Relaxed structures: MgPbO2

Films of MgPbO2 with (100) faces were cut to different thicknesses. Each has the bulk's composition, and bare surfaces. Indices refer to the conventional cell of the ordered crystal (P4/nmm). The in-plane lattice was held at the bulk's, and all atoms relaxed.

MgPbO2 (P4/nmm), relaxed in PBE (Quantum ESPRESSO):
{"group": "P4/nmm", "origin": 2, "cell": {"a": 3.212, "c": 11.985}, "sites": [["Mg", "2c", 0.25, 0.25, 0.4173], ["O", "2c", 0.25, 0.25, 0.5883], ["O", "2c", 0.25, 0.25, 0.9342], ["Pb", "2c", 0.25, 0.25, 0.1293]]}

The (100) surface of MgPbO2 (P4/nmm), 4.8 Å film, relaxed in PBE (Quantum ESPRESSO):
12
Lattice="3.2116 0 0 0 11.9762 0 0 0 16.2093" pbc="T T F"
Pb 1.974 9.256 6.386
O 1.974 11.322 6.652
O 1.974 3.706 6.79
Mg 1.974 5.559 6.831
Pb 0.368 0.257 8.105
Mg 0.368 3.48 8.105
O 0.368 5.971 8.105
O 0.368 9.106 8.105
O 1.974 3.706 9.419
Mg 1.974 5.559 9.378
O 1.974 11.322 9.558
Pb 1.974 9.256 9.824

The (100) surface of MgPbO2 (P4/nmm), 9.6 Å film, relaxed in PBE (Quantum ESPRESSO):
24
Lattice="3.2116 0 0 0 11.9762 0 0 0 21.0232" pbc="T T F"
O 1.974 10.837 5.962
Pb 1.974 8.706 6.349
Mg 1.974 4.738 7.041
Pb 0.368 11.784 7.239
O 1.974 2.865 7.308
O 0.368 9.227 7.82
O 0.368 5.309 8.036
Mg 0.368 2.99 8.483
O 1.974 11.287 9.497
Mg 1.974 5.5 9.682
Pb 1.974 9.107 10.008
O 1.974 3.443 10.059
Pb 0.368 0.124 11.015
O 0.368 5.788 10.964
Mg 0.368 3.73 11.341
O 0.368 9.92 11.527
Mg 1.974 6.241 12.54
O 1.974 3.922 12.987
O 1.974 0.003 13.203
O 0.368 6.366 13.716
Pb 1.974 9.423 13.785
Mg 0.368 4.493 13.982
Pb 0.368 0.525 14.674
O 0.368 10.37 15.061
